Relaxed structures: Ir

Superlattices of Ir and Co were built with (111) interfaces. Each has n planes of Ir and then n of Co, and n was varied. Each stands free: its atoms and lattice relaxed, so the two kinds of layer share one in-plane lattice. The two pure crystals are given unstrained, in the same structure.

CoIr (R-3m), 1 + 1 superlattice, spin-polarized, not the ground state, relaxed in PBE (VASP):
{"group": "R-3m", "cell": {"a": 2.666, "c": 12.607}, "sites": [["Co", "3a", 0, 0, 0], ["Ir", "3b", 0, 0, 0.5]]}

CoIr (R-3m), 1 + 1 superlattice, spin-polarized, not the ground state, relaxed in rSCAN (VASP) (doubtful):
{"group": "R-3m", "cell": {"a": 2.661, "c": 12.669}, "sites": [["Co", "3a", 0, 0, 0], ["Ir", "3b", 0, 0, 0.5]]}

CoIr (R-3m), 2 + 2 superlattice, spin-polarized, relaxed in PBE (VASP):
{"group": "R-3m", "cell": {"a": 2.669, "c": 25.264}, "sites": [["Co", "6c", 0, 0, 0.3713], ["Ir", "6c", 0, 0, 0.1214]]}

CoIr (P-3m1), 3 + 3 superlattice, spin-polarized, relaxed in PBE (VASP):
{"group": "P-3m1", "cell": {"a": 2.674, "c": 12.615}, "sites": [["Co", "1b", 0, 0, 0.5], ["Co", "2d", "1/3", "2/3", 0.3467], ["Ir", "1a", 0, 0, 0], ["Ir", "2d", "1/3", "2/3", 0.82]]}
